Relaxed structures: Ni11Ge2Se4

Biaxial strain was applied to Ni11Ge2Se4 in the (001) plane. Positive strain is tensile. Indices refer to the conventional cell of the ordered crystal (P4mm). The atoms and the rest of the lattice relaxed, so that the only stress is the imposed one.

Ni11Ge2Se4 (P4mm), relaxed in rev-vdW-DF2 (VASP):
{"group": "P4mm", "cell": {"a": 3.602, "c": 18.154}, "sites": [["Ge", "1a", 0, 0, 0.9973], ["Ge", "1b", 0.5, 0.5, 0.5026], ["Ni", "1a", 0, 0, 0.5039], ["Ni", "1b", 0.5, 0.5, 0.3014], ["Ni", "1b", 0.5, 0.5, 0.9976], ["Ni", "2c", 0, 0.5, 0.0937], ["Ni", "2c", 0, 0.5, 0.4073], ["Ni", "2c", 0, 0.5, 0.6], ["Ni", "2c", 0, 0.5, 0.9015], ["Se", "1a", 0, 0, 0.317], ["Se", "1a", 0, 0, 0.682], ["Se", "1b", 0.5, 0.5, 0.1753], ["Se", "1b", 0.5, 0.5, 0.8194]]}

Ni11Ge2Se4 (P4mm), -2.4% biaxial strain in the (001) plane, relaxed in rev-vdW-DF2 (VASP):
{"group": "P4mm", "cell": {"a": 3.515, "c": 18.575}, "sites": [["Ge", "1a", 0, 0, 0.997], ["Ge", "1b", 0.5, 0.5, 0.503], ["Ni", "1a", 0, 0, 0.5046], ["Ni", "1b", 0.5, 0.5, 0.2993], ["Ni", "1b", 0.5, 0.5, 0.9972], ["Ni", "2c", 0, 0.5, 0.094], ["Ni", "2c", 0, 0.5, 0.4075], ["Ni", "2c", 0, 0.5, 0.601], ["Ni", "2c", 0, 0.5, 0.9006], ["Se", "1a", 0, 0, 0.3168], ["Se", "1a", 0, 0, 0.6833], ["Se", "1b", 0.5, 0.5, 0.1759], ["Se", "1b", 0.5, 0.5, 0.8182]]}

Ni11Ge2Se4 (P4mm), -1.2% biaxial strain in the (001) plane, relaxed in rev-vdW-DF2 (VASP):
{"group": "P4mm", "cell": {"a": 3.559, "c": 18.363}, "sites": [["Ge", "1a", 0, 0, 0.9972], ["Ge", "1b", 0.5, 0.5, 0.5028], ["Ni", "1a", 0, 0, 0.5042], ["Ni", "1b", 0.5, 0.5, 0.3003], ["Ni", "1b", 0.5, 0.5, 0.9974], ["Ni", "2c", 0, 0.5, 0.0939], ["Ni", "2c", 0, 0.5, 0.4074], ["Ni", "2c", 0, 0.5, 0.6005], ["Ni", "2c", 0, 0.5, 0.901], ["Se", "1a", 0, 0, 0.3168], ["Se", "1a", 0, 0, 0.6827], ["Se", "1b", 0.5, 0.5, 0.1756], ["Se", "1b", 0.5, 0.5, 0.8188]]}

Ni11Ge2Se4 (P4mm), +1.2% biaxial strain in the (001) plane, relaxed in rev-vdW-DF2 (VASP):
{"group": "P4mm", "cell": {"a": 3.645, "c": 17.936}, "sites": [["Ge", "1a", 0, 0, 0.9974], ["Ge", "1b", 0.5, 0.5, 0.5026], ["Ni", "1a", 0, 0, 0.5036], ["Ni", "1b", 0.5, 0.5, 0.3025], ["Ni", "1b", 0.5, 0.5, 0.9976], ["Ni", "2c", 0, 0.5, 0.0935], ["Ni", "2c", 0, 0.5, 0.4074], ["Ni", "2c", 0, 0.5, 0.5994], ["Ni", "2c", 0, 0.5, 0.9019], ["Se", "1a", 0, 0, 0.3172], ["Se", "1a", 0, 0, 0.6813], ["Se", "1b", 0.5, 0.5, 0.1749], ["Se", "1b", 0.5, 0.5, 0.82]]}

Ni11Ge2Se4 (P4mm), +2.4% biaxial strain in the (001) plane, relaxed in rev-vdW-DF2 (VASP):
{"group": "P4mm", "cell": {"a": 3.688, "c": 17.699}, "sites": [["Ge", "1a", 0, 0, 0.9975], ["Ge", "1b", 0.5, 0.5, 0.5026], ["Ni", "1a", 0, 0, 0.5033], ["Ni", "1b", 0.5, 0.5, 0.3037], ["Ni", "1b", 0.5, 0.5, 0.9976], ["Ni", "2c", 0, 0.5, 0.0931], ["Ni", "2c", 0, 0.5, 0.4075], ["Ni", "2c", 0, 0.5, 0.5989], ["Ni", "2c", 0, 0.5, 0.9023], ["Se", "1a", 0, 0, 0.3174], ["Se", "1a", 0, 0, 0.6806], ["Se", "1b", 0.5, 0.5, 0.1744], ["Se", "1b", 0.5, 0.5, 0.8206]]}

Ni11Ge2Se4 (P4mm), +2.4% biaxial strain in the (001) plane, other dimensions held, relaxed in rev-vdW-DF2 (VASP):
{"group": "P4mm", "cell": {"a": 3.688, "c": 18.153}, "sites": [["Ge", "1a", 0, 0, 0.0016], ["Ge", "1b", 0.5, 0.5, 0.4985], ["Ni", "1a", 0, 0, 0.4993], ["Ni", "1b", 0.5, 0.5, 0.0018], ["Ni", "1b", 0.5, 0.5, 0.3023], ["Ni", "2c", 0, 0.5, 0.0955], ["Ni", "2c", 0, 0.5, 0.4052], ["Ni", "2c", 0, 0.5, 0.5932], ["Ni", "2c", 0, 0.5, 0.9081], ["Se", "1a", 0, 0, 0.3172], ["Se", "1a", 0, 0, 0.6732], ["Se", "1b", 0.5, 0.5, 0.1754], ["Se", "1b", 0.5, 0.5, 0.8281]]}
